Relaxed structures: Cs3RbCu2P2

In Cs3RbCu2P2, every Cu atom was replaced by Li or Au. Each began in the structure of Cs3RbCu2P2, and the atoms and the lattice relaxed within its symmetry.

Cs3RbCu2P2 (Pm), relaxed in LDA (GPAW):
{"group": "Pm", "cell": {"a": 6.171, "b": 5.966, "c": 6.753, "beta": 110.76}, "sites": [["Cs", "1a", 0.0189, 0, 0.9906], ["Cs", "1a", 0.6679, 0, 0.315], ["Cs", "1b", 0.9397, 0.5, 0.6449], ["Cu", "2c", 0.4788, 0.2458, 0.8125], ["P", "1a", 0.269, 0, 0.582], ["P", "1b", 0.67, 0.5, 0.0446], ["Rb", "1b", 0.282, 0.5, 0.3228]]}

Cs3RbCu2P2 (Pm), relaxed in r2SCAN+SOC (our DFT code):
{"group": "Pm", "cell": {"a": 6.311, "b": 6.241, "c": 7.015, "beta": 111.25}, "sites": [["Cs", "1a", 0.022, 0, 0.9857], ["Cs", "1a", 0.6746, 0, 0.3107], ["Cs", "1b", 0.9362, 0.5, 0.649], ["Cu", "2c", 0.4778, 0.248, 0.8124], ["P", "1a", 0.2865, 0, 0.5892], ["P", "1b", 0.6549, 0.5, 0.0385], ["Rb", "1b", 0.2755, 0.5, 0.3271]]}

Cs3RbCu2P2 (Pm), relaxed in rev-vdW-DF2 (CP2K):
{"group": "Pm", "cell": {"a": 6.38, "b": 6.311, "c": 6.914, "beta": 111.41}, "sites": [["Cs", "1a", 0.0187, 0, 0.9893], ["Cs", "1a", 0.669, 0, 0.3161], ["Cs", "1b", 0.9394, 0.5, 0.646], ["Cu", "2c", 0.4787, 0.2484, 0.8113], ["P", "1a", 0.2763, 0, 0.5858], ["P", "1b", 0.6648, 0.5, 0.0429], ["Rb", "1b", 0.2795, 0.5, 0.3224]]}

Cs3RbLi2P2 (Pm), relaxed in PBEsol (our DFT code):
{"group": "Pm", "cell": {"a": 6.538, "b": 6.189, "c": 6.83, "beta": 107.43}, "sites": [["Cs", "1a", 0.0117, 0, 0.0056], ["Cs", "1a", 0.6726, 0, 0.3381], ["Cs", "1b", 0.944, 0.5, 0.6266], ["Li", "2c", 0.4757, 0.2498, 0.8143], ["P", "1a", 0.2507, 0, 0.5778], ["P", "1b", 0.6971, 0.5, 0.0542], ["Rb", "1b", 0.2779, 0.5, 0.2942]]}

Cs3RbLi2P2 (Pm), relaxed in LDA (GPAW):
{"group": "Pm", "cell": {"a": 6.413, "b": 6.06, "c": 6.757, "beta": 107.57}, "sites": [["Cs", "1a", 0.0143, 0, 0.0065], ["Cs", "1a", 0.6723, 0, 0.3371], ["Cs", "1b", 0.9424, 0.5, 0.6269], ["Li", "2c", 0.476, 0.2499, 0.8141], ["P", "1a", 0.2494, 0, 0.5747], ["P", "1b", 0.6988, 0.5, 0.0572], ["Rb", "1b", 0.2759, 0.5, 0.2947]]}

Cs3RbLi2P2 (Pm), relaxed in r2SCAN+SOC (our DFT code):
{"group": "Pm", "cell": {"a": 6.562, "b": 6.312, "c": 7.011, "beta": 107.83}, "sites": [["Cs", "1a", 0.0163, 0, 0.005], ["Cs", "1a", 0.6744, 0, 0.3346], ["Cs", "1b", 0.9412, 0.5, 0.6282], ["Li", "2c", 0.4762, 0.2499, 0.8144], ["P", "1a", 0.2593, 0, 0.5813], ["P", "1b", 0.6891, 0.5, 0.0509], ["Rb", "1b", 0.2725, 0.5, 0.2965]]}

Cs3RbAu2P2 (Pm), relaxed in LDA (GPAW):
{"group": "Pm", "cell": {"a": 6.35, "b": 6.29, "c": 6.563, "beta": 108.77}, "sites": [["Au", "2c", 0.4776, 0.2491, 0.812], ["Cs", "1a", 0.0125, 0, 0.9915], ["Cs", "1a", 0.6622, 0, 0.3296], ["Cs", "1b", 0.9429, 0.5, 0.6402], ["P", "1a", 0.2439, 0, 0.5685], ["P", "1b", 0.698, 0.5, 0.0627], ["Rb", "1b", 0.2905, 0.5, 0.3085]]}

Cs3RbAu2P2 (Pm), relaxed in r2SCAN+SOC (our DFT code):
{"group": "Pm", "cell": {"a": 6.492, "b": 6.658, "c": 6.75, "beta": 109.87}, "sites": [["Au", "2c", 0.4771, 0.2498, 0.8119], ["Cs", "1a", 0.0138, 0, 0.988], ["Cs", "1a", 0.6647, 0, 0.325], ["Cs", "1b", 0.9419, 0.5, 0.6441], ["P", "1a", 0.2603, 0, 0.5787], ["P", "1b", 0.6823, 0.5, 0.0525], ["Rb", "1b", 0.2879, 0.5, 0.3131]]}

Cs3RbAu2P2 (Pm), relaxed in OFR2 (VASP):
{"group": "Pm", "cell": {"a": 6.454, "b": 6.476, "c": 6.628, "beta": 108.93}, "sites": [["Au", "2c", 0.4769, 0.2495, 0.8122], ["Cs", "1a", 0.0107, 0, 0.9915], ["Cs", "1a", 0.6615, 0, 0.3305], ["Cs", "1b", 0.9448, 0.5, 0.6403], ["P", "1a", 0.2489, 0, 0.5746], ["P", "1b", 0.6941, 0.5, 0.0568], ["Rb", "1b", 0.2913, 0.5, 0.307]]}

Cs3RbAu2P2 (Pm), relaxed in rev-vdW-DF2 (CP2K):
{"group": "Pm", "cell": {"a": 6.496, "b": 6.672, "c": 6.738, "beta": 109.78}, "sites": [["Au", "2c", 0.4771, 0.2502, 0.8114], ["Cs", "1a", 0.0146, 0, 0.9887], ["Cs", "1a", 0.6631, 0, 0.3278], ["Cs", "1b", 0.9412, 0.5, 0.6436], ["P", "1a", 0.2543, 0, 0.5745], ["P", "1b", 0.6887, 0.5, 0.0576], ["Rb", "1b", 0.289, 0.5, 0.3101]]}
